Relaxed structures: TaMoS2Se2

In TaMoS2Se2, one Ta atom in 4 was replaced by Sc, Nb or Sb. All runs used one cell of 24 atoms, in which the atoms and the lattice relaxed.

Sc substituting for Ta in TaMoS2Se2 (P3m1), 1 in 4, relaxed in PBE+D3(BJ) (VASP):
{"group": "P3m1", "cell": {"a": 6.629, "c": 12.344}, "sites": [["Mo", "1c", "2/3", "1/3", 0.7395], ["Mo", "3d", 0.1667, 0.3334, 0.7391], ["S", "1a", 0, 0, 0.6184], ["S", "1c", "2/3", "1/3", 0.3795], ["S", "3d", 0.1721, 0.3442, 0.3887], ["S", "3d", 0.5003, 0.0007, 0.6184], ["Sc", "1a", 0, 0, 0.2704], ["Se", "1a", 0, 0, 0.8749], ["Se", "1c", "2/3", "1/3", 0.1228], ["Se", "3d", 0.0001, 0.5001, 0.8752], ["Se", "3d", 0.1674, 0.3349, 0.1171], ["Ta", "3d", 0.0137, 0.5069, 0.2596]]}

Nb substituting for Ta in TaMoS2Se2 (P3m1), 1 in 4, relaxed in PBE+D3(BJ) (VASP):
{"group": "P3m1", "cell": {"a": 6.578, "c": 12.347}, "sites": [["Mo", "1c", "2/3", "1/3", 0.7397], ["Mo", "3d", 0.1667, 0.3334, 0.7397], ["Nb", "1a", 0, 0, 0.2597], ["S", "1a", 0, 0, 0.6183], ["S", "1c", "2/3", "1/3", 0.3847], ["S", "3d", 0.1663, 0.3327, 0.3862], ["S", "3d", 0.5, 0, 0.6183], ["Se", "1a", 0, 0, 0.8762], ["Se", "1c", "2/3", "1/3", 0.1208], ["Se", "3d", 0.1669, 0.3337, 0.1184], ["Se", "3d", 0.5001, 0.0001, 0.8763], ["Ta", "3d", 0.004, 0.502, 0.2612]]}

Sb substituting for Ta in TaMoS2Se2 (P3m1), 1 in 4, relaxed in PBE+D3(BJ) (VASP):
{"group": "P3m1", "cell": {"a": 6.657, "c": 12.397}, "sites": [["Mo", "1c", "2/3", "1/3", 0.7389], ["Mo", "3d", 0.1667, 0.3334, 0.7389], ["S", "1a", 0, 0, 0.6188], ["S", "1c", "2/3", "1/3", 0.3823], ["S", "3d", 0.1775, 0.355, 0.3918], ["S", "3d", 0.5002, 0.0004, 0.6189], ["Sb", "1a", 0, 0, 0.2631], ["Se", "1a", 0, 0, 0.874], ["Se", "1c", "2/3", "1/3", 0.1254], ["Se", "3d", 0.1781, 0.3562, 0.1138], ["Se", "3d", 0.5003, 0.0005, 0.8739], ["Ta", "3d", 0.0118, 0.5059, 0.2618]]}
